Computed properties of La4AlIn3Se8 (Cm)

This crystal was modelled from LaGaSe2 (Pmc21) by replacing Ga by In, then replacing 25% of the In by Al in an ordered pattern.

The geometry is from HSE06 (VASP, 450 eV cutoff) under symmetry constraints. Single-point runs followed with TM (VASP). Values from r2SCAN (VASP) and the machine-learned potential PET-OMat-S follow a separate relaxation.

Computing times, on virtual CPUs of a shared Intel Xeon server
Method | k-points | One run
HSE06 (VASP) | 2×2×2 | 6.6 min on 16 CPUs
r2SCAN (VASP) | 4×4×4 | 2.7 min on 16 CPUs
TM (VASP) | 4×4×4 | 46 min on 4 CPUs
PET-OMat-S | n/a | under 1 s on 1 CPU
One run is the wall time to compute the 16-atom cell from scratch, at fixed geometry with those k-points, plus any analysis of its bands, orbitals and charges, which differs between methods. Semilocal runs correct the energies, forces and stresses of HSE06 (VASP) for a coarse k-mesh, and a single run's time leaves them out.

TM is Tao and Mo's meta-GGA, which comes from an expansion of the density matrix. TM typically makes a semiconductor's gap 1.0 eV too narrow. The HSE06 k-mesh is coarse, which can put its gap about 0.05 eV off.

The crystal is monoclinic (Cm). Its primitive cell in extended XYZ format, in Å:
16
Lattice="-4.3304 5.9817 -0.0182 -4.3304 -5.9817 0.0182 4.3304 -0.024 8.0587" pbc="T T T"
Al -2.165 -3.202 1.423
In -2.165 2.823 1.186
In -2.165 -2.808 5.309
In -2.165 3.192 5.329
Se -4.198 -3.72 2.884
Se -4.463 2.262 2.866
Se -0.009 3.701 7.013
Se 0.009 -2.281 7.031
Se 2.165 0.58 5.842
Se -2.165 0.582 5.799
Se -2.165 -0.738 1.767
Se -6.496 -0.597 1.822
La 0.049 -5.279 8.063
La -0.049 0.703 8.045
La -4.328 -0.708 3.989
La -0.003 -0.708 3.989

Property | Method and value
Band gap (eV) | HSE06 gives 0.47, r2SCAN gives 0.36, TM gives 0.13
Formation energy (eV/atom) | HSE06 gives −1.546, r2SCAN gives −1.588, PET-OMat-S gives −1.365
Volume per atom (Å³) | HSE06 gives 26.09, r2SCAN gives 26.41, PET-OMat-S gives 26.57
Bulk modulus (GPa) | PET-OMat-S gives 53
Harmonic-mean electron mass (m_e) | r2SCAN gives 0.866
Harmonic-mean hole mass (m_e) | r2SCAN gives 0.36

At 0 K, PET-OMat-S finds no imaginary vibration in a supercell of 64 atoms.